Computed properties of MnFeNi2 (Cmmm)

The starting structure is that of Fe (Im-3m), with 1/2 of the Fe replaced by Ni and 1/4 of the Fe replaced by Mn in one ordered arrangement.

How was it computed?
The geometry is from PBEsol (VASP, 500 eV cutoff) under symmetry constraints. Values from the machine-learned potential PET-OMat-S follow a separate relaxation.

Computing times, on virtual CPUs of a shared Intel Xeon server
Method | k-points | One run
PBEsol (VASP) | 9×9×7 | 4.5 min on 2 CPUs
revTPSS (VASP) | 9×9×7 | 5.4 min on 8 CPUs
PET-OMat-S | n/a | under 1 s on 1 CPU
One run is the wall time to compute the 8-atom cell from scratch, at fixed geometry with those k-points, plus any analysis of its bands, orbitals and charges, which differs between methods.

The formation energy's elemental references include antiferromagnetic fcc Mn. The density of states is a broadened average over interpolated bands, and can be 20% or more from the value at the Fermi level itself. Bulk MnFeNi2 was computed with one antiparallel order, which can lower its symmetry. At its relaxed geometry under PBEsol, the parallel order ends about 85 meV per magnetic atom higher, and no other order was tried. The k-mesh alone can make changes of about 3% in the density of states, so its trend here is hardly resolved.

Where are the atoms?
The crystal is orthorhombic (Cmmm). Its 8-atom cell in JSON:
{"lattice_angstrom": [[0.0, -3.5423, 2.4706], [0.0, 3.5423, 2.4706], [-4.9428, 0.0, 0.0]], "species": ["Mn", "Mn", "Fe", "Fe", "Ni", "Ni", "Ni", "Ni"], "fractional": [[0.5, 0.5, 0.0], [0.5, 0.5, 0.5], [0.0, 0.0, 0.0], [0.0, 0.0, 0.5], [0.5, 0.0, 0.25], [0.0, 0.5, 0.25], [0.5, 0.0, 0.75], [0.0, 0.5, 0.75]]}

What does the calculation predict?
Formation energy (eV/atom): PBEsol gives −0.034, PET-OMat-S gives −0.023
Volume per atom (Å³): PBEsol gives 10.81, PET-OMat-S gives 11.55
Bulk modulus (GPa): PET-OMat-S gives 96
Density of states within 0.4 eV of E_F (states/eV per atom): PBEsol gives 1.04

It has no band gap in PBEsol, and the states at the Fermi level are mainly Ni d, Fe d and Mn d. The force field MEAM disagrees on the bulk modulus, giving 169 GPa.

What is known of its stability?
At 0 K, PET-OMat-S finds no imaginary vibration in a supercell of 64 atoms.